Relaxed structures: SnPt2Se6

One point defect at a time was put into SnPt2Se6: Sn vacancy; O interstitial. The perfect cell has 36 atoms. Its lattice was held, and the atoms relaxed.

A neutral Sn vacancy in SnPt2Se6 (P-3m1), 36-atom cell, relaxed in r2SCAN+D3(BJ) (VASP):
{"group": "P-3m1", "cell": {"a": 7.515, "c": 16.748}, "sites": [["Pt", "2c", 0, 0, 0.1654], ["Pt", "6i", 0.0001, 0.5, 0.8337], ["Se", "2d", "1/3", "2/3", 0.0888], ["Se", "2d", "1/3", "2/3", 0.4036], ["Se", "2d", "1/3", "2/3", 0.7549], ["Se", "6i", 0.1641, 0.3282, 0.5933], ["Se", "6i", 0.1662, 0.3323, 0.2427], ["Se", "6i", 0.1674, 0.3348, 0.9108], ["Sn", "3f", 0, 0.5, 0.5]]}

A neutral Sn vacancy in SnPt2Se6 (P-3m1), 36-atom cell, relaxed in rev-vdW-DF2 (VASP):
{"group": "P-3m1", "cell": {"a": 7.618, "c": 16.071}, "sites": [["Pt", "2c", 0, 0, 0.1644], ["Pt", "6i", 0.0002, 0.5001, 0.8339], ["Se", "2d", "1/3", "2/3", 0.0849], ["Se", "2d", "1/3", "2/3", 0.3981], ["Se", "2d", "1/3", "2/3", 0.7494], ["Se", "6i", 0.1614, 0.3227, 0.5981], ["Se", "6i", 0.166, 0.332, 0.2452], ["Se", "6i", 0.1681, 0.3361, 0.9141], ["Sn", "3f", 0, 0.5, 0.5]]}

A neutral O interstitial in SnPt2Se6 (P-3m1), 36-atom cell, relaxed in r2SCAN+D3(BJ) (VASP):
37
Lattice="7.5148 0 0 -3.7574 6.508 0 0 0 16.7477" pbc="T T T"
Se 1.903 1.131 1.245
Se 3.78 4.382 1.245
Se 5.65 1.135 1.253
Se 0.014 4.389 1.255
Pt 0.023 0.046 2.51
Pt 3.777 0.047 2.528
Pt -1.859 3.301 2.528
Pt 1.899 3.301 2.515
Se 0.028 2.207 3.796
Se 3.771 2.22 3.821
Se -1.86 5.471 3.814
Se 1.911 5.468 3.796
Se 0.282 4.234 6.544
Se 5.877 1.004 6.603
Se 1.943 0.997 6.813
Se 3.917 4.415 6.813
Sn -1.667 3.194 8.092
Sn 0.209 6.443 8.092
Sn 2.032 3.224 8.357
Sn 0.067 0.02 8.527
O -1.075 5.018 9.074
Se 3.953 2.115 9.806
Se 0.028 2.278 9.919
Se 1.849 5.433 9.919
Se -2.114 5.618 10.435
Se 1.836 1.191 12.936
Se 5.601 1.164 12.918
Se -0.038 4.419 12.92
Se 3.695 4.411 12.936
Pt -0.045 0.084 14.221
Pt 3.717 0.085 14.206
Pt -1.922 3.335 14.206
Pt 1.828 3.342 14.24
Se -0.051 2.249 15.492
Se 3.723 2.248 15.486
Se -1.914 5.502 15.479
Se 1.835 5.516 15.492

A neutral O interstitial in SnPt2Se6 (P-3m1), 36-atom cell, relaxed in rev-vdW-DF2 (VASP):
37
Lattice="7.6178 0 0 -3.8089 6.5972 0 0 0 16.0709" pbc="T T T"
Se 1.934 1.142 1.153
Se 5.73 1.15 1.16
Se 0.018 4.447 1.163
Se 3.839 4.44 1.153
Pt 0.028 0.043 2.41
Pt 3.833 0.045 2.432
Pt -1.88 3.345 2.432
Pt 1.931 3.343 2.414
Se 0.035 2.235 3.689
Se 3.826 2.249 3.723
Se -1.88 5.543 3.716
Se 1.943 5.539 3.689
Se 5.953 1.021 6.226
Se 0.261 4.307 6.171
Se 1.941 1.021 6.446
Se 3.947 4.495 6.446
Sn -1.708 3.24 7.732
Sn 0.201 6.546 7.732
Sn 2.044 3.277 8.033
Sn 0.056 0.027 8.197
O -1.078 5.08 8.732
Se 4.008 2.143 9.494
Se 0.007 2.309 9.615
Se 1.864 5.526 9.615
Se -2.121 5.682 10.118
Se 5.687 1.174 12.347
Se -0.039 4.48 12.346
Se 1.873 1.209 12.364
Se 3.75 4.46 12.364
Pt -0.037 0.081 13.645
Pt 3.776 0.083 13.631
Pt -1.941 3.375 13.631
Pt 1.855 3.386 13.668
Se -0.046 2.273 14.911
Se 3.778 2.276 14.904
Se -1.932 5.573 14.898
Se 1.869 5.59 14.911
